Crystal record: Mg2Au3Hg4 (C2/m)

This crystal was modelled from Mg2Au3Ag4 (C2/m) by replacing Ag by Hg.

Method
VASP relaxed the cell in PBEsol, with PBE PAW potentials (Mg, Au, Hg), a 450 eV cutoff, Gaussian smearing of 0.1 eV.

Computing times, on virtual CPUs of a shared Intel Xeon server
Method | k-points | One run
PBEsol (VASP) | 9×9×4 | 2.8 min on 2 CPUs
r2SCAN-L (VASP) | 9×9×4 | 4.5 min on 4 CPUs
One run is the wall time to compute the 9-atom cell from scratch, at fixed geometry with those k-points, plus any analysis of its bands, orbitals and charges, which differs between methods.

The cell's proportions changed by 22% as it relaxed. The density of states is a broadened average over interpolated bands, and can be 20% or more from the value at the Fermi level itself.

Properties
Method | Formation energy (eV/atom) | Volume per atom (Å³) | Density of states within 0.4 eV of E_F (states/eV per atom)
PBEsol | −0.215 | 19.18 | 0.27

It has no band gap in PBEsol. r2SCAN in the program VASP has no result, as it relaxes the crystal to another structure. The machine-learned potential MACE-MPA-0 has no result, as it relaxes the crystal to another structure.

Structure
Monoclinic, C2/m (No. 12), with a = 10.432 Å, b = 3.864 Å, c = 8.906 Å, β = 105.9°
Mg 4i (0.6685, 0, 0.226)
Hg 4i (0.0073, 0, 0.342), 4i (0.3396, 0, 0.112)
Au 2a (0, 0, 0), 4i (0.3169, 0, 0.431)